Relaxed structures: Ta2Ru3Co3

In Ta2Ru3Co3, one Co atom in 12 (site 1 of 2) was replaced by Fe, Ni or Ga. All runs used one cell of 32 atoms, in which the atoms and the lattice relaxed.

Ta2Ru3Co3 (Pmm2), relaxed in r2SCAN:
{"group": "Pmm2", "cell": {"a": 3.759, "b": 5.316, "c": 5.284}, "sites": [["Co", "1b", 0, 0.5, 0.9929], ["Co", "2h", 0.5, 0.2575, 0.7556], ["Ru", "1a", 0, 0, 0.5041], ["Ru", "2h", 0.5, 0.2571, 0.2431], ["Ta", "1a", 0, 0, 0.9915], ["Ta", "1b", 0, 0.5, 0.5138]]}

Ta2Ru3Co3 (Pmm2), relaxed in PBEsol:
{"group": "Pmm2", "cell": {"a": 3.74, "b": 5.298, "c": 5.266}, "sites": [["Co", "1b", 0, 0.5, 0.9953], ["Co", "2h", 0.5, 0.2569, 0.7555], ["Ru", "1a", 0, 0, 0.5022], ["Ru", "2h", 0.5, 0.2568, 0.2432], ["Ta", "1a", 0, 0, 0.9903], ["Ta", "1b", 0, 0.5, 0.5148]]}

Ta2Ru3Co3 (Pmm2), relaxed in r2SCAN+rVV10:
{"group": "Pmm2", "cell": {"a": 3.748, "b": 5.301, "c": 5.27}, "sites": [["Co", "1b", 0, 0.5, 0.993], ["Co", "2h", 0.5, 0.2575, 0.7556], ["Ru", "1a", 0, 0, 0.5041], ["Ru", "2h", 0.5, 0.2571, 0.2431], ["Ta", "1a", 0, 0, 0.9914], ["Ta", "1b", 0, 0.5, 0.5141]]}

Ta2Ru3Co3 (Pmm2), relaxed in HSE06:
{"group": "Pmm2", "cell": {"a": 3.735, "b": 5.303, "c": 5.271}, "sites": [["Co", "1b", 0, 0.5, 0.9883], ["Co", "2h", 0.5, 0.2569, 0.7547], ["Ru", "1a", 0, 0, 0.5079], ["Ru", "2h", 0.5, 0.2572, 0.2443], ["Ta", "1a", 0, 0, 0.9966], ["Ta", "1b", 0, 0.5, 0.5092]]}

Ta2Ru3Co3 (Pmm2), relaxed in HSEsol:
{"group": "Pmm2", "cell": {"a": 3.707, "b": 5.264, "c": 5.233}, "sites": [["Co", "1b", 0, 0.5, 0.9891], ["Co", "2h", 0.5, 0.2572, 0.7549], ["Ru", "1a", 0, 0, 0.5069], ["Ru", "2h", 0.5, 0.2574, 0.244], ["Ta", "1a", 0, 0, 0.9952], ["Ta", "1b", 0, 0.5, 0.511]]}

Fe substituting for Co (site 1 of 2) in Ta2Ru3Co3 (Pmm2), 1 in 12, spin-polarized, relaxed in r2SCAN (doubtful: the cells may be in different spin or electronic states, so their differences needn't come from the stated change):
{"group": "Fmm2", "cell": {"a": 10.862, "b": 15.029, "c": 10.671}, "sites": [["Co", "4a", 0, 0, 0.2569], ["Co", "8c", 0, 0.2482, 0.7567], ["Co", "16e", 0.1191, 0.1255, 0.3719], ["Co", "16e", 0.1223, 0.1252, 0.8732], ["Fe", "4a", 0, 0, 0.7576], ["Ru", "8b", 0.25, 0.25, 0.4927], ["Ru", "8d", 0.2494, 0, 0.9929], ["Ru", "16e", 0.1221, 0.1255, 0.1277], ["Ru", "16e", 0.123, 0.1253, 0.6259], ["Ta", "4a", 0, 0, 0.0043], ["Ta", "4a", 0, 0, 0.5022], ["Ta", "8b", 0.25, 0.25, 0.2488], ["Ta", "8c", 0, 0.2497, 0.0023], ["Ta", "8d", 0.2485, 0, 0.2489]]}

Fe substituting for Co (site 1 of 2) in Ta2Ru3Co3 (Pmm2), 1 in 12, spin-polarized, relaxed in PBEsol:
{"group": "Fmm2", "cell": {"a": 10.616, "b": 14.935, "c": 10.548}, "sites": [["Co", "4a", 0, 0, 0.2523], ["Co", "8c", 0, 0.2492, 0.7526], ["Co", "16e", 0.1212, 0.1245, 0.8721], ["Co", "16e", 0.1213, 0.1252, 0.3723], ["Fe", "4a", 0, 0, 0.752], ["Ru", "8b", 0.25, 0.25, 0.4987], ["Ru", "8d", 0.2496, 0, 0.9985], ["Ru", "16e", 0.1215, 0.1254, 0.1285], ["Ru", "16e", 0.1218, 0.125, 0.6282], ["Ta", "4a", 0, 0, 0.4919], ["Ta", "4a", 0, 0, 0.9952], ["Ta", "8b", 0.25, 0.25, 0.2552], ["Ta", "8c", 0, 0.2499, 0.9922], ["Ta", "8d", 0.2481, 0, 0.2548]]}

Fe substituting for Co (site 1 of 2) in Ta2Ru3Co3 (Pmm2), 1 in 12, spin-polarized, relaxed in r2SCAN+rVV10 (doubtful: the cells may be in different spin or electronic states, so their differences needn't come from the stated change):
{"group": "Fmm2", "cell": {"a": 10.827, "b": 14.97, "c": 10.638}, "sites": [["Co", "4a", 0, 0, 0.2567], ["Co", "8c", 0, 0.2483, 0.7566], ["Co", "16e", 0.1191, 0.1254, 0.3718], ["Co", "16e", 0.122, 0.1252, 0.8731], ["Fe", "4a", 0, 0, 0.7571], ["Ru", "8b", 0.25, 0.25, 0.4931], ["Ru", "8d", 0.2495, 0, 0.9933], ["Ru", "16e", 0.122, 0.1254, 0.1278], ["Ru", "16e", 0.1229, 0.1252, 0.626], ["Ta", "4a", 0, 0, 0.0033], ["Ta", "4a", 0, 0, 0.5013], ["Ta", "8b", 0.25, 0.25, 0.2494], ["Ta", "8c", 0, 0.2497, 0.0016], ["Ta", "8d", 0.2485, 0, 0.2495]]}

Ni substituting for Co (site 1 of 2) in Ta2Ru3Co3 (Pmm2), 1 in 12, relaxed in r2SCAN:
{"group": "Fmm2", "cell": {"a": 10.642, "b": 15.019, "c": 10.578}, "sites": [["Co", "4a", 0, 0, 0.2535], ["Co", "8c", 0, 0.2498, 0.7539], ["Co", "16e", 0.1211, 0.125, 0.372], ["Co", "16e", 0.1217, 0.1251, 0.8721], ["Ni", "4a", 0, 0, 0.7541], ["Ru", "8b", 0.25, 0.25, 0.4981], ["Ru", "8d", 0.2497, 0, 0.9976], ["Ru", "16e", 0.1211, 0.125, 0.6282], ["Ru", "16e", 0.1214, 0.125, 0.1285], ["Ta", "4a", 0, 0, 0.4916], ["Ta", "4a", 0, 0, 0.9956], ["Ta", "8b", 0.25, 0.25, 0.2542], ["Ta", "8c", 0, 0.2498, 0.993], ["Ta", "8d", 0.2482, 0, 0.2541]]}

Ni substituting for Co (site 1 of 2) in Ta2Ru3Co3 (Pmm2), 1 in 12, relaxed in PBEsol:
{"group": "Fmm2", "cell": {"a": 10.602, "b": 14.952, "c": 10.539}, "sites": [["Co", "4a", 0, 0, 0.2524], ["Co", "8c", 0, 0.2498, 0.7527], ["Co", "16e", 0.1214, 0.125, 0.3721], ["Co", "16e", 0.122, 0.1251, 0.8721], ["Ni", "4a", 0, 0, 0.7532], ["Ru", "8b", 0.25, 0.25, 0.499], ["Ru", "8d", 0.2498, 0, 0.9986], ["Ru", "16e", 0.1214, 0.1251, 0.6282], ["Ru", "16e", 0.1216, 0.1251, 0.1285], ["Ta", "4a", 0, 0, 0.4912], ["Ta", "4a", 0, 0, 0.9951], ["Ta", "8b", 0.25, 0.25, 0.2549], ["Ta", "8c", 0, 0.2498, 0.9925], ["Ta", "8d", 0.2482, 0, 0.2547]]}

Ni substituting for Co (site 1 of 2) in Ta2Ru3Co3 (Pmm2), 1 in 12, relaxed in r2SCAN+rVV10:
{"group": "Fmm2", "cell": {"a": 10.612, "b": 14.976, "c": 10.55}, "sites": [["Co", "4a", 0, 0, 0.2535], ["Co", "8c", 0, 0.2498, 0.7538], ["Co", "16e", 0.1211, 0.125, 0.3721], ["Co", "16e", 0.1217, 0.1251, 0.8721], ["Ni", "4a", 0, 0, 0.7541], ["Ru", "8b", 0.25, 0.25, 0.4982], ["Ru", "8d", 0.2497, 0, 0.9977], ["Ru", "16e", 0.1212, 0.125, 0.6282], ["Ru", "16e", 0.1214, 0.125, 0.1285], ["Ta", "4a", 0, 0, 0.4915], ["Ta", "4a", 0, 0, 0.9954], ["Ta", "8b", 0.25, 0.25, 0.2543], ["Ta", "8c", 0, 0.2498, 0.9929], ["Ta", "8d", 0.2482, 0, 0.2542]]}

Ga substituting for Co (site 1 of 2) in Ta2Ru3Co3 (Pmm2), 1 in 12, relaxed in r2SCAN:
{"group": "Fmm2", "cell": {"a": 10.743, "b": 14.863, "c": 10.675}, "sites": [["Co", "4a", 0, 0, 0.2536], ["Co", "8c", 0, 0.2473, 0.7543], ["Co", "16e", 0.1206, 0.1258, 0.3716], ["Co", "16e", 0.1233, 0.1243, 0.8732], ["Ga", "4a", 0, 0, 0.7552], ["Ru", "8b", 0.25, 0.25, 0.4981], ["Ru", "8d", 0.2488, 0, 0.996], ["Ru", "16e", 0.1213, 0.1266, 0.1288], ["Ru", "16e", 0.1225, 0.1247, 0.6263], ["Ta", "4a", 0, 0, 0.0075], ["Ta", "4a", 0, 0, 0.4864], ["Ta", "8b", 0.25, 0.25, 0.2554], ["Ta", "8c", 0, 0.2495, 0.9917], ["Ta", "8d", 0.2405, 0, 0.2534]]}

Ga substituting for Co (site 1 of 2) in Ta2Ru3Co3 (Pmm2), 1 in 12, relaxed in PBEsol:
{"group": "Fmm2", "cell": {"a": 10.691, "b": 14.829, "c": 10.624}, "sites": [["Co", "4a", 0, 0, 0.2526], ["Co", "8c", 0, 0.2475, 0.7532], ["Co", "16e", 0.121, 0.1258, 0.3719], ["Co", "16e", 0.1235, 0.1244, 0.8732], ["Ga", "4a", 0, 0, 0.7542], ["Ru", "8b", 0.25, 0.25, 0.4989], ["Ru", "8d", 0.2491, 0, 0.9971], ["Ru", "16e", 0.1215, 0.1265, 0.1287], ["Ru", "16e", 0.1226, 0.1251, 0.6262], ["Ta", "4a", 0, 0, 0.0067], ["Ta", "4a", 0, 0, 0.4862], ["Ta", "8b", 0.25, 0.25, 0.2558], ["Ta", "8c", 0, 0.2494, 0.9913], ["Ta", "8d", 0.2407, 0, 0.254]]}

Ga substituting for Co (site 1 of 2) in Ta2Ru3Co3 (Pmm2), 1 in 12, relaxed in r2SCAN+rVV10:
{"group": "Fmm2", "cell": {"a": 10.712, "b": 14.821, "c": 10.646}, "sites": [["Co", "4a", 0, 0, 0.2534], ["Co", "8c", 0, 0.2474, 0.7542], ["Co", "16e", 0.1206, 0.1258, 0.3717], ["Co", "16e", 0.1233, 0.1243, 0.8731], ["Ga", "4a", 0, 0, 0.7551], ["Ru", "8b", 0.25, 0.25, 0.4982], ["Ru", "8d", 0.2488, 0, 0.9961], ["Ru", "16e", 0.1213, 0.1266, 0.1288], ["Ru", "16e", 0.1225, 0.1247, 0.6263], ["Ta", "4a", 0, 0, 0.0071], ["Ta", "4a", 0, 0, 0.4863], ["Ta", "8b", 0.25, 0.25, 0.2554], ["Ta", "8c", 0, 0.2494, 0.9916], ["Ta", "8d", 0.2407, 0, 0.2536]]}

Ga substituting for Co (site 1 of 2) in Ta2Ru3Co3 (Pmm2), 1 in 12, relaxed in HSE06:
{"group": "Fmm2", "cell": {"a": 10.742, "b": 14.724, "c": 10.666}, "sites": [["Co", "4a", 0, 0, 0.2546], ["Co", "8c", 0, 0.2466, 0.7558], ["Co", "16e", 0.1204, 0.1261, 0.3716], ["Co", "16e", 0.1227, 0.1242, 0.8736], ["Ga", "4a", 0, 0, 0.7579], ["Ru", "8b", 0.25, 0.25, 0.4962], ["Ru", "8d", 0.2478, 0, 0.9929], ["Ru", "16e", 0.121, 0.1268, 0.1287], ["Ru", "16e", 0.1227, 0.1229, 0.6264], ["Ta", "4a", 0, 0, 0.0105], ["Ta", "4a", 0, 0, 0.4865], ["Ta", "8b", 0.25, 0.25, 0.253], ["Ta", "8c", 0, 0.2498, 0.4949], ["Ta", "8d", 0.2394, 0, 0.2518]]}

Ga substituting for Co (site 1 of 2) in Ta2Ru3Co3 (Pmm2), 1 in 12, relaxed in HSEsol:
{"group": "Fmm2", "cell": {"a": 10.662, "b": 14.61, "c": 10.589}, "sites": [["Co", "4a", 0, 0, 0.2544], ["Co", "8c", 0, 0.2466, 0.7556], ["Co", "16e", 0.1203, 0.1261, 0.3715], ["Co", "16e", 0.1227, 0.1241, 0.8735], ["Ga", "4a", 0, 0, 0.7577], ["Ru", "8b", 0.25, 0.25, 0.4967], ["Ru", "8d", 0.248, 0, 0.9936], ["Ru", "16e", 0.1209, 0.1269, 0.1288], ["Ru", "16e", 0.1225, 0.1232, 0.6264], ["Ta", "4a", 0, 0, 0.0098], ["Ta", "4a", 0, 0, 0.4861], ["Ta", "8b", 0.25, 0.25, 0.2537], ["Ta", "8c", 0, 0.25, 0.9936], ["Ta", "8d", 0.2396, 0, 0.2523]]}
